Relaxed structures: Ga8SeS7

Hydrostatic pressure was applied to Ga8SeS7. The atoms and the lattice relaxed at each pressure.

Ga8SeS7 (P3m1), at 0.5 GPa, relaxed in PBE+D3(BJ) (VASP):
{"group": "P3m1", "cell": {"a": 3.6, "c": 30.653}, "sites": [["Ga", "1a", 0, 0, 0.3376], ["Ga", "1a", 0, 0, 0.4173], ["Ga", "1a", 0, 0, 0.834], ["Ga", "1a", 0, 0, 0.9137], ["Ga", "1c", "2/3", "1/3", 0.0821], ["Ga", "1c", "2/3", "1/3", 0.1615], ["Ga", "1c", "2/3", "1/3", 0.5857], ["Ga", "1c", "2/3", "1/3", 0.6654], ["S", "1a", 0, 0, 0.0468], ["S", "1a", 0, 0, 0.5504], ["S", "1a", 0, 0, 0.7006], ["S", "1c", "2/3", "1/3", 0.3023], ["S", "1c", "2/3", "1/3", 0.4525], ["S", "1c", "2/3", "1/3", 0.7987], ["S", "1c", "2/3", "1/3", 0.9489], ["Se", "1a", 0, 0, 0.2025]]}

Ga8SeS7 (P3m1), at 1 GPa, relaxed in PBE+D3(BJ) (VASP):
{"group": "P3m1", "cell": {"a": 3.591, "c": 30.417}, "sites": [["Ga", "1a", 0, 0, 0.3374], ["Ga", "1a", 0, 0, 0.4175], ["Ga", "1a", 0, 0, 0.8337], ["Ga", "1a", 0, 0, 0.9138], ["Ga", "1c", "2/3", "1/3", 0.0818], ["Ga", "1c", "2/3", "1/3", 0.1617], ["Ga", "1c", "2/3", "1/3", 0.5856], ["Ga", "1c", "2/3", "1/3", 0.6657], ["S", "1a", 0, 0, 0.0462], ["S", "1a", 0, 0, 0.55], ["S", "1a", 0, 0, 0.7013], ["S", "1c", "2/3", "1/3", 0.3018], ["S", "1c", "2/3", "1/3", 0.4531], ["S", "1c", "2/3", "1/3", 0.7981], ["S", "1c", "2/3", "1/3", 0.9493], ["Se", "1a", 0, 0, 0.203]]}

Ga8SeS7 (P3m1), at 2 GPa, relaxed in PBE+D3(BJ) (VASP):
{"group": "P3m1", "cell": {"a": 3.572, "c": 30.041}, "sites": [["Ga", "1a", 0, 0, 0.3371], ["Ga", "1a", 0, 0, 0.4179], ["Ga", "1a", 0, 0, 0.8333], ["Ga", "1a", 0, 0, 0.9142], ["Ga", "1c", "2/3", "1/3", 0.0814], ["Ga", "1c", "2/3", "1/3", 0.162], ["Ga", "1c", "2/3", "1/3", 0.5853], ["Ga", "1c", "2/3", "1/3", 0.6661], ["S", "1a", 0, 0, 0.0453], ["S", "1a", 0, 0, 0.5491], ["S", "1a", 0, 0, 0.7021], ["S", "1c", "2/3", "1/3", 0.3009], ["S", "1c", "2/3", "1/3", 0.454], ["S", "1c", "2/3", "1/3", 0.7972], ["S", "1c", "2/3", "1/3", 0.9502], ["Se", "1a", 0, 0, 0.2039]]}
